Computed properties of BaLuTe2Cl (P4/mmm)

This crystal was built from BaScTe2F (P4/mmm) by replacing Sc by Lu, then replacing F by Cl.

Method
VASP relaxed the cell in HSE06, with PBE PAW potentials (Cl, Te_GW, Ba_sv_GW, Lu), a 520 eV cutoff, Gaussian smearing of 0.02 eV, 25% exact exchange screened at 0.2 1/Å, and energies, forces and stresses corrected to twice the k-points along each axis by r2SCAN's change. A copy was also relaxed with r2SCAN (VASP) and the machine-learned potential PET-MAD-S 1.6.

Computing times, on virtual CPUs of a shared Intel Xeon server
Method | k-points | One run
HSE06 (VASP) | 2×2×3 | not given
r2SCAN (VASP) | 4×4×6 | not given
rSCAN (GPAW) | 4×4×6 | 5.5 min on 2 CPUs
TASK (GPAW) | 4×4×6 | 5.3 min on 2 CPUs
DD-PBE0 (VASP) | 3×3×3 | not given
PET-MAD-S 1.6 | n/a | under 1 s on 1 CPU
One run is the wall time to compute the 5-atom cell from scratch, at fixed geometry with those k-points, plus any analysis of its bands, orbitals and charges, which differs between methods. One run of DD-PBE0 (VASP) leaves out the run for its permittivity. Semilocal runs correct the energies, forces and stresses of HSE06 (VASP) for a coarse k-mesh, and a single run's time leaves them out.

A machine-learned potential finds that this structure, once disturbed, distorts and gains at least 39 meV per atom. Spin-orbit coupling is left out of the properties listed below, though the crystal holds Te. The HSE06 k-mesh is coarse, which can put its gap about 0.1 eV off.

Structure
The crystal is tetragonal (P4/mmm). Its primitive cell in extended XYZ format, in Å:
5
Lattice="5.887 0 0 0 5.887 0 0 0 5.0941" pbc="T T T"
Cl 2.944 2.944 0
Lu 2.944 2.944 2.547
Te 0 2.944 2.547
Te 2.944 0 2.547
Ba 0 0 0

Stability
At 0 K, PBEsol in the program VASP finds it unstable, with imaginary vibration at the zone centre (down to 27i cm⁻¹).

Properties
Property | Method and value
Band gap (eV) | HSE06 gives 1.48, r2SCAN gives 1.21
Formation energy (eV/atom) | HSE06 gives −1.895, r2SCAN gives −1.973, PET-MAD-S 1.6 gives −2.024
Volume per atom (Å³) | HSE06 gives 35.31, r2SCAN gives 35.25, PET-MAD-S 1.6 gives 34.55
Bulk modulus (GPa) | HSE06 gives 42, r2SCAN gives 43, PET-MAD-S 1.6 gives 43

In HSE06 the gap is indirect; the conduction edge is mainly Lu d. PBEsol in the program VASP disagrees on the band gap, giving 0.72 eV. TASK in the program GPAW disagrees on the band gap, giving 1.96 eV.